Relaxed structures: Zr3NbGa2C2

One point defect at a time was put into Zr3NbGa2C2: C vacancy (next to 6 Zr); Ga vacancy (next to 6 Ga, 3 Nb and 3 Zr). The perfect cell has 32 atoms. Its lattice was held, and the atoms relaxed.

A neutral C vacancy (next to 6 Zr) in Zr3NbGa2C2 (P3m1), 32-atom cell, relaxed in r2SCAN:
{"group": "P3m1", "cell": {"a": 6.56, "c": 13.984}, "sites": [["C", "1b", "1/3", "2/3", 0.906], ["C", "3d", 0.3326, 0.1663, 0.4165], ["C", "3d", 0.3327, 0.1663, 0.9072], ["Ga", "1a", 0, 0, 0.6716], ["Ga", "1c", "2/3", "1/3", 0.1615], ["Ga", "3d", 0.0033, 0.5017, 0.6704], ["Ga", "3d", 0.1771, 0.3542, 0.1627], ["Nb", "1c", "2/3", "1/3", 0.8237], ["Nb", "3d", 0.1661, 0.3321, 0.8234], ["Zr", "1a", 0, 0, 0.0014], ["Zr", "1a", 0, 0, 0.3243], ["Zr", "1c", "2/3", "1/3", 0.5088], ["Zr", "3d", 0.1616, 0.3232, 0.5101], ["Zr", "3d", 0.5, 0, 0.9994], ["Zr", "3d", 0.5049, 0.0098, 0.324]]}

A neutral C vacancy (next to 6 Zr) in Zr3NbGa2C2 (P3m1), 32-atom cell, relaxed in PBEsol:
{"group": "P3m1", "cell": {"a": 6.496, "c": 13.931}, "sites": [["C", "1a", 0, 0, 0.9063], ["C", "3d", 0.5002, 0.0004, 0.9072], ["C", "3d", 0.5002, 0.0004, 0.4167], ["Ga", "1b", "1/3", "2/3", 0.1619], ["Ga", "1c", "2/3", "1/3", 0.6711], ["Ga", "3d", 0.1649, 0.3298, 0.6702], ["Ga", "3d", 0.3195, 0.1598, 0.1627], ["Nb", "1b", "1/3", "2/3", 0.8237], ["Nb", "3d", 0.3342, 0.1671, 0.8236], ["Zr", "1b", "1/3", "2/3", 0.5089], ["Zr", "1c", "2/3", "1/3", 0.0006], ["Zr", "1c", "2/3", "1/3", 0.3247], ["Zr", "3d", 0.1666, 0.3333, 0.9992], ["Zr", "3d", 0.1711, 0.3422, 0.3243], ["Zr", "3d", 0.3426, 0.1713, 0.5097]]}

A neutral Ga vacancy (next to 6 Ga, 3 Nb and 3 Zr) in Zr3NbGa2C2 (P3m1), 32-atom cell, relaxed in r2SCAN:
{"group": "P3m1", "cell": {"a": 6.56, "c": 13.984}, "sites": [["C", "1b", "1/3", "2/3", 0.42], ["C", "1b", "1/3", "2/3", 0.9008], ["C", "3d", 0.3342, 0.1671, 0.4199], ["C", "3d", 0.3356, 0.1678, 0.9046], ["Ga", "1c", "2/3", "1/3", 0.1622], ["Ga", "3d", 0.0143, 0.5072, 0.671], ["Ga", "3d", 0.1718, 0.3437, 0.1626], ["Nb", "1c", "2/3", "1/3", 0.819], ["Nb", "3d", 0.163, 0.326, 0.8217], ["Zr", "1a", 0, 0, 0.3275], ["Zr", "1a", 0, 0, 0.9992], ["Zr", "1c", "2/3", "1/3", 0.513], ["Zr", "3d", 0.1677, 0.3355, 0.5098], ["Zr", "3d", 0.5002, 0.0005, 0.9968], ["Zr", "3d", 0.5005, 0.001, 0.3281]]}

A neutral Ga vacancy (next to 6 Ga, 3 Nb and 3 Zr) in Zr3NbGa2C2 (P3m1), 32-atom cell, relaxed in PBEsol:
{"group": "P3m1", "cell": {"a": 6.496, "c": 13.931}, "sites": [["C", "1b", "1/3", "2/3", 0.4202], ["C", "1b", "1/3", "2/3", 0.9007], ["C", "3d", 0.3339, 0.167, 0.4198], ["C", "3d", 0.3351, 0.1675, 0.9045], ["Ga", "1c", "2/3", "1/3", 0.1623], ["Ga", "3d", 0.0075, 0.5037, 0.6708], ["Ga", "3d", 0.1689, 0.3379, 0.1627], ["Nb", "1c", "2/3", "1/3", 0.8202], ["Nb", "3d", 0.1638, 0.3276, 0.8214], ["Zr", "1a", 0, 0, 0.3281], ["Zr", "1a", 0, 0, 0.998], ["Zr", "1c", "2/3", "1/3", 0.5121], ["Zr", "3d", 0.0001, 0.5, 0.9967], ["Zr", "3d", 0.1674, 0.3347, 0.5103], ["Zr", "3d", 0.5003, 0.0005, 0.3283]]}
